Computed properties of HgCd2STe2 (C2)

This crystal was built from MgCd2SeTe2 (C2; itself made from CdTe by substitution) by replacing Se by S, then replacing Mg by Hg.

Our DFT code relaxed the cell in PBEsol, with our DFT code's soft PAW datasets, plane waves to 420 eV, Gaussian smearing of 0.1 eV. A copy was also relaxed with the hybrid HSE06 (our DFT code) and the machine-learned potential PET-OMat-S.

Computing times, on virtual CPUs of a shared AMD EPYC server
Method | k-points | One run
PBEsol (our DFT code) | 10×10×4 | 1.8 min on 1 CPU
r2SCAN (our DFT code) | 10×10×4 | 1.7 min on 1 CPU
TASK (VASP) | 10×10×4 | not given
r2SCAN0 (VASP) | 4×4×2 | not given
HSE06 (our DFT code) | 4×4×2 | 87 s on 1 CPU
PET-OMat-S | n/a | under 1 s on 1 CPU
One run is the wall time to compute the 6-atom cell from scratch, at fixed geometry with those k-points, plus any analysis of its bands, orbitals and charges, which differs between methods. Semilocal runs correct the energies, forces and stresses of r2SCAN0 (VASP) and HSE06 (our DFT code) for a coarse k-mesh, and a single run's time leaves them out.

Spin-orbit coupling is left out of the properties listed below, though the crystal holds Hg and Te. The formation energy's elemental references include the S8 molecule. The HSE06 k-mesh is coarse, which can put its gap about 0.05 eV off.

The crystal is monoclinic (C2). Its primitive cell in JSON:
{"lattice_angstrom": [[3.6685, -2.2219, 0.083], [3.6685, 2.2219, 0.083], [0.2288, 0.0, 9.975]], "species": ["Hg", "S", "Cd", "Cd", "Te", "Te"], "fractional": [[0.6525, 0.3475, 0.0], [0.4844, 0.5156, 0.5], [0.9902, 0.5667, 0.3514], [0.4333, 0.0098, 0.6486], [0.0017, 0.5621, 0.8184], [0.4379, 0.9983, 0.1816]]}

Property | Method and value
Band gap (eV) | PBEsol gives 0.25, HSE06 gives 0.92
Formation energy (eV/atom) | PBEsol gives −0.288, HSE06 gives −0.414, PET-OMat-S gives −0.307
Volume per atom (Å³) | PBEsol gives 27.09, HSE06 gives 28.48, PET-OMat-S gives 29.23
Bulk modulus (GPa) | PBEsol gives 42, PET-OMat-S gives 33

r2SCAN0 typically makes a semiconductor's gap 0.7 eV too wide. The hybrid r2SCAN0 in the program VASP disagrees on the band gap, giving 1.73 eV.

At 0 K, PBEsol finds no imaginary vibration at the zone centre.